Relaxed structures: Ca3SeTe2

In Ca3SeTe2, a fraction x of the Ca atoms was replaced by Ba. Every composition used one cell of 18 atoms with 9 of these sites, and the atoms and the lattice relaxed.

Ca3SeTe2 (P-3m1), relaxed in LDA (our DFT code):
{"group": "P-3m1", "cell": {"a": 4.287, "c": 10.536}, "sites": [["Ca", "1a", 0, 0, 0], ["Ca", "2d", "1/3", "2/3", 0.3478], ["Se", "1b", 0, 0, 0.5], ["Te", "2d", "1/3", "2/3", 0.8264]]}

Ba2Ca7Se3Te6 (Cm), relaxed in PBEsol (Quantum ESPRESSO):
{"group": "Cm", "cell": {"a": 7.737, "b": 13.371, "c": 10.953, "beta": 90.33}, "sites": [["Ba", "2a", 0.0068, 0, 0.996], ["Ba", "2a", 0.3291, 0, 0.352], ["Ca", "2a", 0.1707, 0.5, 0.6534], ["Ca", "4b", 0.1633, 0.166, 0.6534], ["Ca", "4b", 0.3338, 0.3344, 0.3516], ["Ca", "4b", 0.4992, 0.1648, 0.9966], ["Se", "2a", 0.4826, 0.5, 0.5076], ["Se", "4b", 0.0081, 0.325, 0.5062], ["Te", "2a", 0.1666, 0.5, 0.1728], ["Te", "2a", 0.3492, 0, 0.8152], ["Te", "4b", 0.1675, 0.1815, 0.1733], ["Te", "4b", 0.3256, 0.3258, 0.8204]]}

Ba2Ca7Se3Te6 (Cm), relaxed in r2SCAN (our DFT code):
{"group": "Cm", "cell": {"a": 7.843, "b": 13.561, "c": 11.098, "beta": 90.32}, "sites": [["Ba", "2a", 0.0064, 0, 0.9963], ["Ba", "2a", 0.3294, 0, 0.3523], ["Ca", "2a", 0.1709, 0.5, 0.6539], ["Ca", "4b", 0.1632, 0.1667, 0.6538], ["Ca", "4b", 0.3334, 0.3341, 0.3511], ["Ca", "4b", 0.4997, 0.1652, 0.9967], ["Se", "2a", 0.4822, 0.5, 0.5073], ["Se", "4b", 0.0082, 0.3248, 0.5058], ["Te", "2a", 0.1661, 0.5, 0.1727], ["Te", "2a", 0.3488, 0, 0.8153], ["Te", "4b", 0.1677, 0.181, 0.1732], ["Te", "4b", 0.326, 0.326, 0.8205]]}

Ba2Ca7Se3Te6 (Cm), relaxed in LDA (our DFT code):
{"group": "Cm", "cell": {"a": 7.637, "b": 13.199, "c": 10.812, "beta": 90.34}, "sites": [["Ba", "2a", 0.007, 0, 0.996], ["Ba", "2a", 0.3289, 0, 0.3527], ["Ca", "2a", 0.1704, 0.5, 0.6531], ["Ca", "4b", 0.1635, 0.1656, 0.6531], ["Ca", "4b", 0.3339, 0.3346, 0.3519], ["Ca", "4b", 0.4991, 0.1647, 0.9964], ["Se", "2a", 0.4824, 0.5, 0.5077], ["Se", "4b", 0.0082, 0.3249, 0.5063], ["Te", "2a", 0.1664, 0.5, 0.173], ["Te", "2a", 0.3493, 0, 0.8151], ["Te", "4b", 0.1675, 0.1816, 0.1734], ["Te", "4b", 0.3256, 0.3257, 0.82]]}

Ba4Ca5Se3Te6 (C2), relaxed in PBEsol (Quantum ESPRESSO):
{"group": "C2", "cell": {"a": 7.944, "b": 13.676, "c": 11.214, "beta": 90.66}, "sites": [["Ba", "2a", 0, 0.0007, 0], ["Ba", "2a", 0, 0.3391, 0], ["Ba", "4c", 0.1656, 0.4977, 0.648], ["Ca", "2a", 0, 0.6653, 0], ["Ca", "4c", 0.1614, 0.1671, 0.6499], ["Ca", "4c", 0.1625, 0.8325, 0.6504], ["Se", "2b", 0, 0.3164, 0.5], ["Se", "2b", 0, 0.6818, 0.5], ["Se", "2b", 0, 0.9995, 0.5], ["Te", "4c", 0.155, 0.8195, 0.1795], ["Te", "4c", 0.176, 0.5081, 0.1842], ["Te", "4c", 0.1764, 0.1739, 0.1794]]}

Ba4Ca5Se3Te6 (C2), relaxed in r2SCAN (our DFT code):
{"group": "C2", "cell": {"a": 8.059, "b": 13.877, "c": 11.367, "beta": 90.68}, "sites": [["Ba", "2a", 0, 0.0009, 0], ["Ba", "2a", 0, 0.3387, 0], ["Ba", "4c", 0.1658, 0.4979, 0.6478], ["Ca", "2a", 0, 0.6661, 0], ["Ca", "4c", 0.1614, 0.1674, 0.6505], ["Ca", "4c", 0.1615, 0.8317, 0.651], ["Se", "2b", 0, 0.3161, 0.5], ["Se", "2b", 0, 0.682, 0.5], ["Se", "2b", 0, 0.9994, 0.5], ["Te", "4c", 0.1555, 0.8199, 0.1793], ["Te", "4c", 0.1757, 0.5078, 0.1841], ["Te", "4c", 0.1764, 0.1737, 0.1793]]}

Ba4Ca5Se3Te6 (C2), relaxed in LDA (our DFT code):
{"group": "C2", "cell": {"a": 7.843, "b": 13.507, "c": 11.071, "beta": 90.67}, "sites": [["Ba", "2a", 0, 0.0007, 0], ["Ba", "2a", 0, 0.3393, 0], ["Ba", "4c", 0.1652, 0.4976, 0.6472], ["Ca", "2a", 0, 0.6651, 0], ["Ca", "4c", 0.1615, 0.1668, 0.6496], ["Ca", "4c", 0.1631, 0.8329, 0.6501], ["Se", "2b", 0, 0.3161, 0.5], ["Se", "2b", 0, 0.682, 0.5], ["Se", "2b", 0, 0.9996, 0.5], ["Te", "4c", 0.1548, 0.8194, 0.1799], ["Te", "4c", 0.1759, 0.5081, 0.1845], ["Te", "4c", 0.1764, 0.1738, 0.1798]]}

Ba8CaSe3Te6 (P31m), relaxed in PBEsol (Quantum ESPRESSO):
{"group": "P31m", "cell": {"a": 8.257, "c": 11.713}, "sites": [["Ba", "2b", "1/3", "2/3", 0.3463], ["Ba", "3c", 0, 0.3321, 0.6501], ["Ba", "3c", 0, 0.6635, 0.0034], ["Ca", "1a", 0, 0, 0.3468], ["Se", "3c", 0, 0.6819, 0.4926], ["Te", "1a", 0, 0, 0.8287], ["Te", "2b", "1/3", "2/3", 0.8261], ["Te", "3c", 0, 0.319, 0.1806]]}

Ba8CaSe3Te6 (P31m), relaxed in r2SCAN (our DFT code):
{"group": "P31m", "cell": {"a": 8.385, "c": 11.887}, "sites": [["Ba", "2b", "1/3", "2/3", 0.3463], ["Ba", "3c", 0, 0.3317, 0.6502], ["Ba", "3c", 0, 0.664, 0.0033], ["Ca", "1a", 0, 0, 0.3462], ["Se", "3c", 0, 0.6821, 0.4927], ["Te", "1a", 0, 0, 0.8286], ["Te", "2b", "1/3", "2/3", 0.8261], ["Te", "3c", 0, 0.3195, 0.1805]]}

Ba8CaSe3Te6 (P31m), relaxed in LDA (our DFT code):
{"group": "P31m", "cell": {"a": 8.158, "c": 11.57}, "sites": [["Ba", "2b", "1/3", "2/3", 0.3467], ["Ba", "3c", 0, 0.3325, 0.6496], ["Ba", "3c", 0, 0.6633, 0.0035], ["Ca", "1a", 0, 0, 0.3469], ["Se", "3c", 0, 0.6823, 0.4924], ["Te", "1a", 0, 0, 0.8284], ["Te", "2b", "1/3", "2/3", 0.826], ["Te", "3c", 0, 0.3188, 0.1809]]}

Ba3SeTe2 (P-3m1), relaxed in HSE06 (our DFT code):
{"group": "P-3m1", "cell": {"a": 4.878, "c": 11.989}, "sites": [["Ba", "1a", 0, 0, 0], ["Ba", "2d", "1/3", "2/3", 0.3459], ["Se", "1b", 0, 0, 0.5], ["Te", "2d", "1/3", "2/3", 0.8271]]}

Ba3SeTe2 (P-3m1), relaxed in LDA (our DFT code):
{"group": "P-3m1", "cell": {"a": 4.757, "c": 11.692}, "sites": [["Ba", "1a", 0, 0, 0], ["Ba", "2d", "1/3", "2/3", 0.3466], ["Se", "1b", 0, 0, 0.5], ["Te", "2d", "1/3", "2/3", 0.8269]]}
